Relaxed structures: EuAgSF

In EuAgSF, every Ag atom was replaced by Li or Cu. Each began in the structure of EuAgSF, and the atoms and the lattice relaxed within its symmetry.

EuAgSF (P4/nmm), spin-polarized, relaxed in HSE12s:
{"group": "P4/nmm", "origin": 2, "cell": {"a": 4.079, "c": 9.115}, "sites": [["Ag", "2a", 0.25, 0.75, 0], ["Eu", "2c", 0.25, 0.25, 0.6572], ["F", "2b", 0.25, 0.75, 0.5], ["S", "2c", 0.25, 0.25, 0.1918]]}

EuLiSF (P4/nmm), spin-polarized, relaxed in r2SCAN:
{"group": "P4/nmm", "origin": 2, "cell": {"a": 3.942, "c": 8.789}, "sites": [["Eu", "2c", 0.25, 0.25, 0.6686], ["F", "2b", 0.25, 0.75, 0.5], ["Li", "2a", 0.25, 0.75, 0], ["S", "2c", 0.25, 0.25, 0.1641]]}

EuLiSF (P4/nmm), spin-polarized, relaxed in HSE06:
{"group": "P4/nmm", "origin": 2, "cell": {"a": 3.971, "c": 8.825}, "sites": [["Eu", "2c", 0.25, 0.25, 0.6681], ["F", "2b", 0.25, 0.75, 0.5], ["Li", "2a", 0.25, 0.75, 0], ["S", "2c", 0.25, 0.25, 0.1609]]}

EuLiSF (P4/nmm), spin-polarized, relaxed in HSE12s:
{"group": "P4/nmm", "origin": 2, "cell": {"a": 3.971, "c": 8.823}, "sites": [["Eu", "2c", 0.25, 0.25, 0.6669], ["F", "2b", 0.25, 0.75, 0.5], ["Li", "2a", 0.25, 0.75, 0], ["S", "2c", 0.25, 0.25, 0.1606]]}

EuCuSF (P4/nmm), spin-polarized, relaxed in PBEsol:
{"group": "P4/nmm", "origin": 2, "cell": {"a": 3.839, "c": 8.469}, "sites": [["Cu", "2a", 0.25, 0.75, 0], ["Eu", "2c", 0.25, 0.25, 0.6784], ["F", "2b", 0.25, 0.75, 0.5], ["S", "2c", 0.25, 0.25, 0.1668]]}

EuCuSF (P4/nmm), spin-polarized, relaxed in r2SCAN:
{"group": "P4/nmm", "origin": 2, "cell": {"a": 3.898, "c": 8.601}, "sites": [["Cu", "2a", 0.25, 0.75, 0], ["Eu", "2c", 0.25, 0.25, 0.6751], ["F", "2b", 0.25, 0.75, 0.5], ["S", "2c", 0.25, 0.25, 0.1642]]}

EuCuSF (P4/nmm), spin-polarized, relaxed in HSE06:
{"group": "P4/nmm", "origin": 2, "cell": {"a": 3.945, "c": 8.679}, "sites": [["Cu", "2a", 0.25, 0.75, 0], ["Eu", "2c", 0.25, 0.25, 0.6726], ["F", "2b", 0.25, 0.75, 0.5], ["S", "2c", 0.25, 0.25, 0.1628]]}

EuCuSF (P4/nmm), spin-polarized, relaxed in HSE12s:
{"group": "P4/nmm", "origin": 2, "cell": {"a": 3.953, "c": 8.705}, "sites": [["Cu", "2a", 0.25, 0.75, 0], ["Eu", "2c", 0.25, 0.25, 0.6704], ["F", "2b", 0.25, 0.75, 0.5], ["S", "2c", 0.25, 0.25, 0.1632]]}
